Relaxed structures: AlAs

Films of AlAs with (10-10) faces were cut to different thicknesses. Each has the bulk's composition, and bare surfaces. The in-plane lattice was held at the bulk's, and all atoms relaxed.

The (10-10) surface of AlAs (P63mc), 3.5 Å film, relaxed in PBE (VASP):
4
Lattice="4.0443 0 0 0 6.6476 0 0 0 14.1682" pbc="T T F"
As 2.022 4.294 6.206
Al 0 3.178 6.969
Al 2.022 6.502 7.199
As 0 0.97 7.963

The (10-10) surface of AlAs (P63mc), 7.0 Å film, relaxed in PBE (VASP):
8
Lattice="4.0443 0 0 0 6.6476 0 0 0 17.6729" pbc="T T F"
As 2.022 4.12 6.242
Al 2.022 6.348 7.093
Al 0 3.519 7.556
As 0 0.957 7.682
As 0 4.28 9.991
Al 0 0.195 10.116
Al 2.022 3.024 10.58
As 2.022 0.797 11.431

The (10-10) surface of AlAs (P63mc), 10.5 Å film, relaxed in PBE (VASP):
12
Lattice="4.0443 0 0 0 6.6476 0 0 0 21.1776" pbc="T T F"
As 2.022 4.077 6.244
Al 2.022 6.3 7.082
Al 0 3.487 7.567
As 0 0.926 7.665
Al 0 0.078 10.041
As 0 4.225 9.966
Al 2.022 3.401 11.136
As 2.022 0.901 11.211
As 2.022 4.25 13.513
Al 2.022 0.163 13.611
Al 0 2.976 14.096
As 0 0.753 14.934

The (10-10) surface of AlAs (P63mc), 14.0 Å film, relaxed in PBE (VASP):
16
Lattice="4.0443 0 0 0 6.6476 0 0 0 24.6823" pbc="T T F"
As 2.022 4.055 6.246
Al 2.022 6.279 7.079
Al 0 3.472 7.574
As 0 0.907 7.661
Al 0 0.046 10.031
As 0 4.199 9.974
As 2.022 0.893 11.188
Al 2.022 3.389 11.152
Al 2.022 0.065 13.53
As 2.022 4.217 13.495
As 0 0.876 14.708
Al 0 3.37 14.651
As 0 4.231 17.021
Al 0 0.148 17.108
Al 2.022 2.955 17.604
As 2.022 0.731 18.436
